Computed properties of TiPd6Ge6 (P6/mmm)

This crystal was derived from TiCo6Ge6 (P6/mmm) by replacing Co by Pd.

Structure relaxed by r2SCAN in our DFT code. Also run on that structure: the hybrid HSE06 (our DFT code). Relaxed separately: PBEsol (our DFT code).

Computing times, on virtual CPUs of a shared Intel Xeon server
Method | k-points | One run
r2SCAN (our DFT code) | 7×7×4 | 1.9 min on 4 CPUs
r2SCAN (VASP) | 7×7×4 | not given
PBEsol (our DFT code) | 7×7×4 | 2.6 min on 2 CPUs
r2SCAN+rVV10 (our DFT code) | 7×7×4 | 3.4 min on 2 CPUs
HSE06 (our DFT code) | 7×7×4 | 3.7 min on 16 CPUs
HISS (our DFT code) | 7×7×4 | 4.3 min on 16 CPUs
PBEsol+DMFT (w2dynamics) | 8×8×4 | not given
One run is the wall time to compute the 13-atom cell from scratch, at fixed geometry with those k-points, plus any analysis of its bands, orbitals and charges, which differs between methods. DMFT's k-points and times are for primitive cells, which can have fewer atoms, and one run covers its bands and all the iterations of its loop.

A machine-learned potential finds that this structure, once disturbed, distorts and gains at least 69 meV per atom. r2SCAN tends to overstate a metal's moments. HSE06 tends to make a metal's bands too wide and its moments too large, so a GGA is often nearer to measurement. The density of states is a broadened average over interpolated bands, and can be 20% or more from the value at the Fermi level itself. Bulk TiPd6Ge6 was computed with parallel spins. At its relaxed geometry under PBEsol, the lower of two antiparallel starts ends within 15 meV per magnetic atom, so the true order is left open. That test may not hold for r2SCAN, which finds much larger moments.

Formation energy (eV/atom): r2SCAN gives −0.285, PBEsol gives −0.374
Spin moment per atom (μB): r2SCAN gives 0.10, HSE06 gives 0.13, PBEsol gives 0.07
Volume per atom (Å³): r2SCAN gives 16.15, PBEsol gives 15.81
Density of states within 0.4 eV of E_F (states/eV per atom): r2SCAN gives 0.48, HSE06 gives 0.35, PBEsol gives 0.56

It has no band gap in r2SCAN, and the states at the Fermi level are mainly Ti d and Pd d. It has none in HSE06 or HISS either. Dynamical mean-field theory (PBEsol+DMFT in w2dynamics; U = 5.1 eV and J = 0.7 eV on Pd d; U = 3.7 eV and J = 0.57 eV on Ti d) describes the paramagnet at 600 K. Such results depend on U and J. The paramagnet is a Fermi liquid. It has a mass enhancement of 1.4 and unscreened d moments of up to 0.8 μB.

At 0 K, PBEsol finds a vibration that is very soft or unstable.

The crystal is hexagonal (P6/mmm). Its primitive cell in extended XYZ format, in Å:
13
Lattice="5.5335 0 0 -2.7667 4.7921 0 0 0 7.9169" pbc="T T T"
Ti 0 0 0
Pd 2.767 0 1.979
Pd 2.767 0 5.937
Pd 1.383 2.396 1.979
Pd 1.383 2.396 5.937
Pd -1.383 2.396 1.979
Pd -1.383 2.396 5.937
Ge 0 3.195 0
Ge 2.767 1.597 0
Ge 0 3.195 3.958
Ge 2.767 1.597 3.958
Ge 0 0 2.661
Ge 0 0 5.255